In2Ga2AlP5 (C222)

In2Ga2AlP5 was derived from In2Ga2AlP5 (Imm2; itself made from InP by substitution) by rearranging the Al and Ga atoms into a pattern of space group C222.

We optimised the atoms and lattice with plane-wave r2SCAN in VASP, keeping the symmetry. We then ran the hybrid HSE06 (VASP) on the result. For comparison we relaxed it with PBEsol (VASP).

Computing times, on virtual CPUs of a shared Intel Xeon server
Method | k-points | One run
r2SCAN (VASP) | 4×4×4 | 2.2 min on 8 CPUs
PBEsol (VASP) | 4×4×4 | 2.3 min on 4 CPUs
MS2 (VASP) | 4×4×4 | 10 min on 4 CPUs
HSE06 (VASP) | 2×2×2 | 4.2 min on 12 CPUs
One run is the wall time to compute the 20-atom cell from scratch, at fixed geometry with those k-points, plus any analysis of its bands, orbitals and charges, which differs between methods.

The formation energy's elemental references include orthorhombic P.

data_In2Ga2AlP5
_symmetry_space_group_name_H-M 'C222'
_symmetry_Int_Tables_number 21
_cell_length_a 5.624
_cell_length_b 28.327
_cell_length_c 5.621
_cell_angle_alpha 90
_cell_angle_beta 90
_cell_angle_gamma 90
loop_
_atom_site_label
_atom_site_fract_x
_atom_site_fract_y
_atom_site_fract_z
Al1 0 0.2971 0
Ga1 0 0.2031 0.5
P1 0.2499 0.5465 0.25
P2 0.2499 0.1567 0.2497
P3 0.25 0.75 0.2496
Ga2 0 0.5 0
Ga3 0 0 0.5
In1 0 0.1015 0
In2 0 0.3984 0.5

At 0 K, the machine-learned potential PET-OMat-S+D3(BJ) finds no imaginary vibration in a supercell of 80 atoms. In r2SCAN another ordering, of space group F222, lies 3 meV/atom lower.

Method | Band gap (eV) | Formation energy (eV/atom) | Volume per atom (Å³) | Harmonic-mean electron mass (m_e)
r2SCAN | 1.74 | −0.482 | 22.39 | n/a
HSE06 | 2.17 | n/a | n/a | n/a
PBEsol | 1.28 | −0.337 | 22.18 | 0.130

In r2SCAN the gap is direct in this ordered cell; the valence edge is mainly P p; the conduction edge is mainly P s and Ga s.